Relaxed structures: Mg2SnSiO6

In Mg2SnSiO6, one Si atom in 4 was replaced by B or Al. All runs used one cell of 40 atoms, in which the atoms and the lattice relaxed.

Mg2SnSiO6 (R3), relaxed in r2SCAN+D3(BJ):
{"group": "R3", "cell": {"a": 5.014, "c": 13.557}, "sites": [["Mg", "3a", 0, 0, 0.3564], ["Mg", "3a", 0, 0, 0.6391], ["O", "9b", 0.0124, 0.3838, 0.5796], ["O", "9b", 0.0577, 0.6797, 0.4242], ["Si", "3a", 0, 0, 0.8464], ["Sn", "3a", 0, 0, 0.1469]]}

B substituting for Si in Mg2SnSiO6 (R3), 1 in 4, spin-polarized, relaxed in r2SCAN:
{"group": "R3", "cell": {"a": 10.001, "c": 13.961}, "sites": [["B", "3a", 0, 0, 0.0841], ["Mg", "3a", 0, 0, 0.3577], ["Mg", "3a", 0, 0, 0.6393], ["Mg", "9b", 0.0047, 0.5033, 0.6463], ["Mg", "9b", 0.0056, 0.5016, 0.3575], ["O", "9b", 0.0004, 0.8061, 0.4254], ["O", "9b", 0.0039, 0.1577, 0.2651], ["O", "9b", 0.0058, 0.3195, 0.4261], ["O", "9b", 0.0148, 0.8683, 0.0801], ["O", "9b", 0.0263, 0.685, 0.5752], ["O", "9b", 0.0295, 0.1896, 0.5748], ["O", "9b", 0.1647, 0.4734, 0.5759], ["O", "9b", 0.1743, 0.1486, 0.7538], ["Si", "9b", 0.0012, 0.5028, 0.1559], ["Sn", "3a", 0, 0, 0.8471], ["Sn", "9b", 0.009, 0.5022, 0.8545]]}

B substituting for Si in Mg2SnSiO6 (R3), 1 in 4, spin-polarized, relaxed in PBE:
{"group": "R3", "cell": {"a": 10.121, "c": 14.142}, "sites": [["B", "3a", 0, 0, 0.0828], ["Mg", "3a", 0, 0, 0.3567], ["Mg", "3a", 0, 0, 0.6381], ["Mg", "9b", 0.0055, 0.5036, 0.6454], ["Mg", "9b", 0.0056, 0.5017, 0.3583], ["O", "9b", 0.0002, 0.8058, 0.4256], ["O", "9b", 0.0042, 0.1589, 0.2657], ["O", "9b", 0.0068, 0.3201, 0.4266], ["O", "9b", 0.0148, 0.869, 0.0792], ["O", "9b", 0.0259, 0.6847, 0.5751], ["O", "9b", 0.0306, 0.1903, 0.5752], ["O", "9b", 0.1653, 0.473, 0.5758], ["O", "9b", 0.1746, 0.1491, 0.7539], ["Si", "9b", 0.0011, 0.5036, 0.1562], ["Sn", "3a", 0, 0, 0.8468], ["Sn", "9b", 0.0085, 0.5011, 0.8548]]}

B substituting for Si in Mg2SnSiO6 (R3), 1 in 4, spin-polarized, relaxed in r2SCAN+D3(BJ):
{"group": "R3", "cell": {"a": 9.969, "c": 13.891}, "sites": [["B", "3a", 0, 0, 0.0844], ["Mg", "3a", 0, 0, 0.3585], ["Mg", "3a", 0, 0, 0.6397], ["Mg", "9b", 0.0044, 0.5032, 0.6468], ["Mg", "9b", 0.0056, 0.5016, 0.3576], ["O", "9b", 0.0005, 0.8062, 0.425], ["O", "9b", 0.0031, 0.1563, 0.2648], ["O", "9b", 0.0054, 0.3193, 0.4256], ["O", "9b", 0.0144, 0.8678, 0.0803], ["O", "9b", 0.0268, 0.6849, 0.5753], ["O", "9b", 0.0293, 0.1893, 0.5748], ["O", "9b", 0.164, 0.4733, 0.576], ["O", "9b", 0.1743, 0.1484, 0.7534], ["Si", "9b", 0.0012, 0.5025, 0.1557], ["Sn", "3a", 0, 0, 0.8474], ["Sn", "9b", 0.0093, 0.5026, 0.8548]]}

Al substituting for Si in Mg2SnSiO6 (R3), 1 in 4, spin-polarized, relaxed in r2SCAN:
{"group": "R3", "cell": {"a": 10.088, "c": 13.721}, "sites": [["Al", "3a", 0, 0, 0.151], ["Mg", "3a", 0, 0, 0.358], ["Mg", "3a", 0, 0, 0.6426], ["Mg", "9b", 0.0008, 0.5016, 0.3608], ["Mg", "9b", 0.0021, 0.502, 0.6434], ["O", "9b", 0.0082, 0.3172, 0.4226], ["O", "9b", 0.0088, 0.8183, 0.422], ["O", "9b", 0.023, 0.8511, 0.083], ["O", "9b", 0.0283, 0.1895, 0.5761], ["O", "9b", 0.0283, 0.6902, 0.5748], ["O", "9b", 0.149, 0.0053, 0.2459], ["O", "9b", 0.1623, 0.4716, 0.576], ["O", "9b", 0.1731, 0.1474, 0.7545], ["Si", "9b", 0.0002, 0.5003, 0.1546], ["Sn", "3a", 0, 0, 0.8521], ["Sn", "9b", 0.001, 0.5001, 0.8519]]}

Al substituting for Si in Mg2SnSiO6 (R3), 1 in 4, spin-polarized, relaxed in PBE:
{"group": "R3", "cell": {"a": 10.204, "c": 13.893}, "sites": [["Al", "3a", 0, 0, 0.1508], ["Mg", "3a", 0, 0, 0.358], ["Mg", "3a", 0, 0, 0.6413], ["Mg", "9b", 0.0005, 0.5018, 0.3616], ["Mg", "9b", 0.0027, 0.5022, 0.6425], ["O", "9b", 0.0089, 0.3179, 0.4229], ["O", "9b", 0.0093, 0.8188, 0.4222], ["O", "9b", 0.0235, 0.8516, 0.0828], ["O", "9b", 0.0283, 0.6904, 0.5748], ["O", "9b", 0.0286, 0.1901, 0.5763], ["O", "9b", 0.1491, 0.0057, 0.2458], ["O", "9b", 0.163, 0.4714, 0.5761], ["O", "9b", 0.1735, 0.148, 0.7546], ["Si", "9b", 0.0004, 0.5006, 0.1547], ["Sn", "3a", 0, 0, 0.8517], ["Sn", "9b", 0.0012, 0.4999, 0.8517]]}

Al substituting for Si in Mg2SnSiO6 (R3), 1 in 4, spin-polarized, relaxed in r2SCAN+D3(BJ):
{"group": "R3", "cell": {"a": 10.057, "c": 13.649}, "sites": [["Al", "3a", 0, 0, 0.151], ["Mg", "3a", 0, 0, 0.3582], ["Mg", "3a", 0, 0, 0.6429], ["Mg", "9b", 0.001, 0.5016, 0.3609], ["Mg", "9b", 0.0018, 0.5019, 0.6439], ["O", "9b", 0.0079, 0.317, 0.4222], ["O", "9b", 0.0086, 0.8181, 0.4216], ["O", "9b", 0.0226, 0.851, 0.0829], ["O", "9b", 0.0285, 0.1892, 0.5761], ["O", "9b", 0.0287, 0.69, 0.5749], ["O", "9b", 0.149, 0.0056, 0.2461], ["O", "9b", 0.1617, 0.4714, 0.576], ["O", "9b", 0.173, 0.1473, 0.754], ["Si", "9b", 0.0002, 0.5002, 0.1543], ["Sn", "3a", 0, 0, 0.8525], ["Sn", "9b", 0.001, 0.5002, 0.8523]]}
